Relaxed structures: Fe3B2

In Fe3B2, one Fe atom in 24 (4-fold site) was replaced by Mn, Co or Ni. All runs used one cell of 40 atoms, in which the atoms and the lattice relaxed.

Fe3B2 (P4/mbm), spin-polarized, relaxed in r2SCAN:
{"group": "P4/mbm", "cell": {"a": 5.525, "c": 2.896}, "sites": [["B", "4g", 0.1151, 0.6151, 0], ["Fe", "2a", 0, 0, 0], ["Fe", "4h", 0.1758, 0.3242, 0.5]]}

Mn substituting for Fe (4-fold site) in Fe3B2 (P4/mbm), 1 in 24, spin-polarized, relaxed in r2SCAN:
{"group": "I4/m", "cell": {"a": 7.822, "c": 11.592}, "sites": [["B", "8h", 0.1349, 0.7502, 0.5], ["B", "8h", 0.135, 0.7504, 0], ["B", "16i", 0.1349, 0.7502, 0.2499], ["Fe", "2b", 0, 0, 0.5], ["Fe", "4c", 0, 0.5, 0], ["Fe", "4d", 0, 0.5, 0.25], ["Fe", "4e", 0, 0, 0.2498], ["Fe", "16i", 0.0743, 0.2499, 0.375], ["Fe", "16i", 0.0746, 0.2516, 0.1257], ["Mn", "2a", 0, 0, 0]]}

Mn substituting for Fe (4-fold site) in Fe3B2 (P4/mbm), 1 in 24, spin-polarized, relaxed in PBEsol:
{"group": "I4/m", "cell": {"a": 7.686, "c": 11.333}, "sites": [["B", "8h", 0.1291, 0.7499, 0.5], ["B", "8h", 0.1299, 0.7481, 0], ["B", "16i", 0.1293, 0.75, 0.25], ["Fe", "2b", 0, 0, 0.5], ["Fe", "4c", 0, 0.5, 0], ["Fe", "4d", 0, 0.5, 0.25], ["Fe", "4e", 0, 0, 0.2502], ["Fe", "16i", 0.0798, 0.2501, 0.3749], ["Fe", "16i", 0.0799, 0.2491, 0.1247], ["Mn", "2a", 0, 0, 0]]}

Co substituting for Fe (4-fold site) in Fe3B2 (P4/mbm), 1 in 24, spin-polarized, relaxed in r2SCAN:
{"group": "I4/m", "cell": {"a": 7.797, "c": 11.592}, "sites": [["B", "8h", 0.133, 0.7543, 0], ["B", "8h", 0.1356, 0.7498, 0.5], ["B", "16i", 0.1347, 0.7494, 0.2502], ["Co", "2a", 0, 0, 0], ["Fe", "2b", 0, 0, 0.5], ["Fe", "4c", 0, 0.5, 0], ["Fe", "4d", 0, 0.5, 0.25], ["Fe", "4e", 0, 0, 0.2496], ["Fe", "16i", 0.0747, 0.2498, 0.3753], ["Fe", "16i", 0.0748, 0.2508, 0.1256]]}

Co substituting for Fe (4-fold site) in Fe3B2 (P4/mbm), 1 in 24, spin-polarized, relaxed in PBEsol:
{"group": "I4/m", "cell": {"a": 7.672, "c": 11.343}, "sites": [["B", "8h", 0.1287, 0.7519, 0], ["B", "8h", 0.1298, 0.75, 0.5], ["B", "16i", 0.1294, 0.7505, 0.2498], ["Co", "2a", 0, 0, 0], ["Fe", "2b", 0, 0, 0.5], ["Fe", "4c", 0, 0.5, 0], ["Fe", "4d", 0, 0.5, 0.25], ["Fe", "4e", 0, 0, 0.2475], ["Fe", "16i", 0.0799, 0.2497, 0.3752], ["Fe", "16i", 0.0806, 0.2518, 0.1254]]}

Ni substituting for Fe (4-fold site) in Fe3B2 (P4/mbm), 1 in 24, spin-polarized, relaxed in r2SCAN:
{"group": "I4/m", "cell": {"a": 7.791, "c": 11.602}, "sites": [["B", "8h", 0.1327, 0.7552, 0], ["B", "8h", 0.136, 0.7497, 0.5], ["B", "16i", 0.1347, 0.7491, 0.2502], ["Fe", "2b", 0, 0, 0.5], ["Fe", "4c", 0, 0.5, 0], ["Fe", "4d", 0, 0.5, 0.25], ["Fe", "4e", 0, 0, 0.2479], ["Fe", "16i", 0.0747, 0.2495, 0.3753], ["Fe", "16i", 0.0755, 0.2521, 0.126], ["Ni", "2a", 0, 0, 0]]}

Ni substituting for Fe (4-fold site) in Fe3B2 (P4/mbm), 1 in 24, spin-polarized, relaxed in PBEsol:
{"group": "I4/m", "cell": {"a": 7.669, "c": 11.361}, "sites": [["B", "8h", 0.1291, 0.7512, 0], ["B", "8h", 0.1301, 0.7494, 0.5], ["B", "16i", 0.1294, 0.751, 0.25], ["Fe", "2b", 0, 0, 0.5], ["Fe", "4c", 0, 0.5, 0], ["Fe", "4d", 0, 0.5, 0.25], ["Fe", "4e", 0, 0, 0.2487], ["Fe", "16i", 0.0803, 0.2501, 0.3754], ["Fe", "16i", 0.0804, 0.2524, 0.126], ["Ni", "2a", 0, 0, 0]]}
